Relaxed structures: RbLiZnTe2

In RbLiZnTe2, a fraction x of the Te atoms was replaced by S. Every composition used one cell of 10 atoms with 4 of these sites, and the atoms and the lattice relaxed.

RbLiZnTe2 (I-4m2), relaxed in HSE06 (VASP):
{"group": "I-4m2", "cell": {"a": 4.445, "c": 15.307}, "sites": [["Li", "2d", 0, 0.5, 0.75], ["Rb", "2a", 0, 0, 0], ["Te", "4e", 0, 0, 0.3538], ["Zn", "2c", 0, 0.5, 0.25]]}

Rb2Li2Zn2Te3S (C2), relaxed in PBEsol (GPAW) (doubtful: it relaxed to a cell whose proportions differ from the given one's by over 8%):
{"group": "C2", "cell": {"a": 6.055, "b": 14.712, "c": 6.062, "beta": 91.11}, "sites": [["Li", "4c", 0.2399, 0.7424, 0.7603], ["Rb", "2a", 0, 0.004, 0], ["Rb", "2b", 0, 0.5021, 0.5], ["S", "2a", 0, 0.6595, 0], ["Te", "2a", 0, 0.3569, 0], ["Te", "2b", 0, 0.1402, 0.5], ["Te", "2b", 0, 0.856, 0.5], ["Zn", "4c", 0.2375, 0.7482, 0.2385]]}

Rb2Li2Zn2Te3S (C2), relaxed in r2SCAN (VASP):
{"group": "C2", "cell": {"a": 6.122, "b": 14.97, "c": 6.129, "beta": 90.88}, "sites": [["Li", "4c", 0.2397, 0.7434, 0.7612], ["Rb", "2a", 0, 0.0036, 0], ["Rb", "2b", 0, 0.5018, 0.5], ["S", "2a", 0, 0.6621, 0], ["Te", "2a", 0, 0.3549, 0], ["Te", "2b", 0, 0.1419, 0.5], ["Te", "2b", 0, 0.8535, 0.5], ["Zn", "4c", 0.2372, 0.7478, 0.2385]]}

RbLiZnTeS (C2221), relaxed in PBEsol (GPAW) (doubtful: it relaxed to a cell whose proportions differ from the given one's by over 8%):
{"group": "C222_1", "cell": {"a": 5.983, "b": 14.398, "c": 5.878}, "sites": [["Li", "4a", 0.2332, 0.5, 0], ["Rb", "4b", 0, 0.2512, 0.75], ["S", "4b", 0, 0.4106, 0.25], ["Te", "4b", 0, 0.111, 0.25], ["Zn", "4a", 0.2284, 0.5, 0.5]]}

RbLiZnTeS (C2221), relaxed in r2SCAN (VASP):
{"group": "C222_1", "cell": {"a": 6.049, "b": 14.635, "c": 5.934}, "sites": [["Li", "4a", 0.2319, 0.5, 0], ["Rb", "4b", 0, 0.2514, 0.75], ["S", "4b", 0, 0.4133, 0.25], ["Te", "4b", 0, 0.1093, 0.25], ["Zn", "4a", 0.228, 0.5, 0.5]]}

Rb2Li2Zn2TeS3 (C2), relaxed in PBEsol (GPAW) (doubtful: it relaxed to a cell whose proportions differ from the given one's by over 8%):
{"group": "C2", "cell": {"a": 5.745, "b": 13.995, "c": 5.757, "beta": 91.02}, "sites": [["Li", "4c", 0.2438, 0.7413, 0.7434], ["Rb", "2a", 0, 0.0128, 0], ["Rb", "2b", 0, 0.5098, 0.5], ["S", "2a", 0, 0.6514, 0], ["S", "2b", 0, 0.1503, 0.5], ["S", "2b", 0, 0.8383, 0.5], ["Te", "2a", 0, 0.3617, 0], ["Zn", "4c", 0.2408, 0.7466, 0.2585]]}

Rb2Li2Zn2TeS3 (C2), relaxed in r2SCAN (VASP):
{"group": "C2", "cell": {"a": 5.796, "b": 14.211, "c": 5.806, "beta": 90.95}, "sites": [["Li", "4c", 0.2431, 0.7411, 0.7411], ["Rb", "2a", 0, 0.013, 0], ["Rb", "2b", 0, 0.5101, 0.5], ["S", "2a", 0, 0.6537, 0], ["S", "2b", 0, 0.1523, 0.5], ["S", "2b", 0, 0.8357, 0.5], ["Te", "2a", 0, 0.3598, 0], ["Zn", "4c", 0.2406, 0.7467, 0.2576]]}

RbLiZnS2 (I-4m2), relaxed in HSE06 (VASP):
{"group": "I-4m2", "cell": {"a": 4.005, "c": 13.693}, "sites": [["Li", "2c", 0, 0.5, 0.25], ["Rb", "2a", 0, 0, 0], ["S", "4e", 0, 0, 0.3465], ["Zn", "2d", 0, 0.5, 0.75]]}

RbLiZnS2 (I-4m2), relaxed in PBEsol (GPAW) (doubtful: it relaxed to a cell whose proportions differ from the given one's by over 8%):
{"group": "I-4m2", "cell": {"a": 3.956, "c": 13.421}, "sites": [["Li", "2d", 0, 0.5, 0.75], ["Rb", "2a", 0, 0, 0], ["S", "4e", 0, 0, 0.3493], ["Zn", "2c", 0, 0.5, 0.25]]}
